Sr2Cu3GaSn4 (P-4m2)

Sr2Cu3GaSn4 was modelled from Sr2Ag3AlSn4 (P-4m2) by replacing Al by Ga, then replacing Ag by Cu.

VASP relaxed the cell in r2SCAN, with PBE PAW potentials (Cu, Ga_d, Sr_sv, Sn_d), a 500 eV cutoff, Gaussian smearing of 0.1 eV. A copy was also relaxed with PBEsol (VASP) and the machine-learned potential PET-MAD-S 1.6.

Computing times, on virtual CPUs of a shared Intel Xeon server
Method | k-points | One run
r2SCAN (VASP) | 7×7×3 | 5.2 min on 4 CPUs
PBEsol (VASP) | 7×7×3 | 4.3 min on 1 CPU
r2SCAN-L (VASP) | 7×7×3 | 34 min on 2 CPUs
PET-MAD-S 1.6 | n/a | under 1 s on 1 CPU
One run is the wall time to compute the 10-atom cell from scratch, at fixed geometry with those k-points, plus any analysis of its bands, orbitals and charges, which differs between methods.

A machine-learned potential finds that this structure, once disturbed, distorts and gains at least 10 meV per atom. In a related crystal, the density of states at E_F still moved on a denser k-mesh. The density of states is a broadened average over interpolated bands, and can be 20% or more from the value at the Fermi level itself.

{"space_group": "P-4m2 (No. 115)", "abc_angstrom": [4.506, 4.506, 11.204], "angles": [90, 90, 90], "sites": [["Ga", "1b", 0.5, 0.5, 0], ["Sr", "2g", 0.5, 0, 0.2476], ["Cu", "1a", 0, 0, 0], ["Cu", "2g", 0, 0.5, 0.3674], ["Sn", "1c", 0.5, 0.5, 0.5], ["Sn", "1d", 0, 0, 0.5], ["Sn", "2g", 0, 0.5, 0.1366]]}

Formation energy (eV/atom): r2SCAN gives −0.377, PBEsol gives −0.385, PET-MAD-S 1.6 gives −0.387
Volume per atom (Å³): r2SCAN gives 22.74, PBEsol gives 22.17, PET-MAD-S 1.6 gives 22.61
Density of states at E_F (states/eV per atom): r2SCAN gives 0.36, PBEsol gives 0.36

It has no band gap in r2SCAN, and the states at the Fermi level are mainly Sn p and Cu d.

At 0 K, PET-MAD-S 1.6 finds it unstable, with imaginary vibration at the zone centre (down to 29i cm⁻¹).